Crystal record: Ni6ZnAlC2 (P4/mmm)

The starting structure is that of Mn3ZnC (Pm-3m), with half of the Zn replaced by Al and Mn replaced by Ni in one ordered arrangement.

How was it computed?
The geometry is from PBE (VASP, 520 eV cutoff) under symmetry constraints. Values from the machine-learned potential MACE-MPA-0 follow a separate relaxation.

Computing times, on virtual CPUs of a shared server
Method | k-points | One run
PBE (VASP) | 8×8×4 | 2.5 min on 1 CPU
revTPSS (VASP) | 8×8×4 | 7.4 min on 2 CPUs
MACE-MPA-0 | n/a | under 1 s on 1 CPU
One run is the wall time to compute the 10-atom cell from scratch, at fixed geometry with those k-points, plus any analysis of its bands, orbitals and charges, which differs between methods.

The density of states is a broadened average over interpolated bands, and can be 20% or more from the value at the Fermi level itself. The properties listed below are for a state with no moment on Ni. The formation energy's elemental references include diamond-cubic C. The k-mesh alone can make changes of about 3% in the density of states, so its trend here is hardly resolved.

Where are the atoms?
data_Ni6ZnAlC2
_symmetry_space_group_name_H-M 'P4/mmm'
_symmetry_Int_Tables_number 123
_cell_length_a 3.771
_cell_length_b 3.771
_cell_length_c 7.555
_cell_angle_alpha 90
_cell_angle_beta 90
_cell_angle_gamma 90
loop_
_atom_site_label
_atom_site_fract_x
_atom_site_fract_y
_atom_site_fract_z
C1 0.5 0.5 0.2526
Al1 0 0 0
Ni1 0.5 0.5 0
Ni2 0 0.5 0.2406
Ni3 0.5 0.5 0.5
Zn1 0 0 0.5

What is known of its stability?
At 0 K, MACE-MPA-0 finds no imaginary vibration in a supercell of 40 atoms.

What does the calculation predict?
Property | PBE | MACE-MPA-0
Formation energy (eV/atom) | −0.158 | −0.153
Volume per atom (Å³) | 10.74 | 10.63
Bulk modulus (GPa) | n/a | 182
Density of states at E_F (states/eV per atom) | 0.53 | n/a

It has no band gap in PBE, and the states at the Fermi level are mainly Ni d.